Relaxed structures: Ta2MoC3

In Ta2MoC3, every Mo atom was replaced by V or W. Each began in the structure of Ta2MoC3, and the atoms and the lattice relaxed within its symmetry.

Ta2MoC3 (P-3m1), unstable to distortion according to a learned potential, relaxed in r2SCAN (VASP):
{"group": "P-3m1", "cell": {"a": 3.137, "c": 7.677}, "sites": [["C", "1a", 0, 0, 0], ["C", "2d", "1/3", "2/3", 0.3349], ["Mo", "1b", 0, 0, 0.5], ["Ta", "2d", "1/3", "2/3", 0.8298]]}

Ta2WC3 (P-3m1), unstable to distortion according to a learned potential, relaxed in r2SCAN (VASP):
{"group": "P-3m1", "cell": {"a": 3.137, "c": 7.672}, "sites": [["C", "1a", 0, 0, 0], ["C", "2d", "1/3", "2/3", 0.3375], ["Ta", "2d", "1/3", "2/3", 0.8307], ["W", "1b", 0, 0, 0.5]]}
